Relaxed structures: W2Mo

In W2Mo, every Mo atom was replaced by Ni, Ru or Re. Each began in the structure of W2Mo, and the atoms and the lattice relaxed within its symmetry.

W2Mo (Cmmm), relaxed in GAM (VASP):
{"group": "Cmmm", "cell": {"a": 4.473, "b": 13.423, "c": 3.167}, "sites": [["Mo", "4i", 0, 0.1665, 0], ["W", "2b", 0, 0.5, 0], ["W", "2d", 0, 0, 0.5], ["W", "4j", 0, 0.333, 0.5]]}

W2Ni (Cmmm), relaxed in PBEsol (our DFT code):
{"group": "Cmmm", "cell": {"a": 3.821, "b": 11.578, "c": 3.775}, "sites": [["Ni", "4i", 0, 0.1742, 0], ["W", "2b", 0, 0.5, 0], ["W", "2d", 0, 0, 0.5], ["W", "4j", 0, 0.3287, 0.5]]}

W2Ni (Cmmm), relaxed in HSE06 (our DFT code):
{"group": "Cmmm", "cell": {"a": 3.799, "b": 11.676, "c": 3.786}, "sites": [["Ni", "4i", 0, 0.1753, 0], ["W", "2b", 0, 0.5, 0], ["W", "2d", 0, 0, 0.5], ["W", "4j", 0, 0.3285, 0.5]]}

W2Re (Cmmm), relaxed in PBEsol (our DFT code):
{"group": "Cmmm", "cell": {"a": 4.421, "b": 13.284, "c": 3.132}, "sites": [["Re", "4i", 0, 0.1683, 0], ["W", "2b", 0, 0.5, 0], ["W", "2d", 0, 0, 0.5], ["W", "4j", 0, 0.3343, 0.5]]}

W2Re (Cmmm), relaxed in GAM (VASP):
{"group": "Cmmm", "cell": {"a": 4.433, "b": 13.311, "c": 3.138}, "sites": [["Re", "4i", 0, 0.1679, 0], ["W", "2b", 0, 0.5, 0], ["W", "2d", 0, 0, 0.5], ["W", "4j", 0, 0.3336, 0.5]]}

W2Re (Cmmm), relaxed in HSE06 (our DFT code):
{"group": "Cmmm", "cell": {"a": 4.43, "b": 13.319, "c": 3.132}, "sites": [["Re", "4i", 0, 0.168, 0], ["W", "2b", 0, 0.5, 0], ["W", "2d", 0, 0, 0.5], ["W", "4j", 0, 0.334, 0.5]]}

W2Ni (Cmmm), held on the lattice of W2Mo, relaxed in r2SCAN (our DFT code):
{"group": "Cmmm", "cell": {"a": 4.469, "b": 13.415, "c": 3.165}, "sites": [["Ni", "4i", 0, 0.1496, 0], ["W", "2b", 0, 0.5, 0], ["W", "2d", 0, 0, 0.5], ["W", "4j", 0, 0.3201, 0.5]]}

W2Ni (Cmmm), held on the lattice of W2Mo, relaxed in PBEsol (our DFT code):
{"group": "Cmmm", "cell": {"a": 4.446, "b": 13.347, "c": 3.147}, "sites": [["Ni", "4i", 0, 0.15, 0], ["W", "2b", 0, 0.5, 0], ["W", "2d", 0, 0, 0.5], ["W", "4j", 0, 0.32, 0.5]]}

W2Ni (Cmmm), held on the lattice of W2Mo, relaxed in HSE06 (our DFT code):
{"group": "Cmmm", "cell": {"a": 4.46, "b": 13.383, "c": 3.153}, "sites": [["Ni", "4i", 0, 0.1588, 0], ["W", "2b", 0, 0.5, 0], ["W", "2d", 0, 0, 0.5], ["W", "4j", 0, 0.3254, 0.5]]}
